Relaxed structures: SiC

In strained SiC, one C atom in 18 was replaced by B or As. All runs used one cell of 36 atoms, in which the atoms and the lattice normal to the strained plane relaxed.

As substituting for C in SiC (P63mc), under +1.5% of biaxial strain in the (0001) plane, 1 in 18, relaxed in PBE (GPAW):
{"group": "R3m", "cell": {"a": 9.408, "c": 15.468}, "sites": [["As", "3a", 0, 0, 0.9313], ["C", "3a", 0, 0, 0.2634], ["C", "3a", 0, 0, 0.5977], ["C", "9b", 0.2198, 0.4396, 0.7675], ["C", "9b", 0.2202, 0.4403, 0.4272], ["C", "9b", 0.2222, 0.4443, 0.0966], ["C", "18c", 0.0044, 0.3338, 0.2641], ["Si", "3a", 0, 0, 0.0767], ["Si", "3a", 0, 0, 0.3888], ["Si", "3a", 0, 0, 0.7226], ["Si", "9b", 0.2043, 0.4086, 0.5481], ["Si", "9b", 0.2207, 0.4414, 0.8911], ["Si", "9b", 0.2208, 0.1104, 0.5551], ["Si", "18c", 0.0004, 0.3343, 0.7213]]}
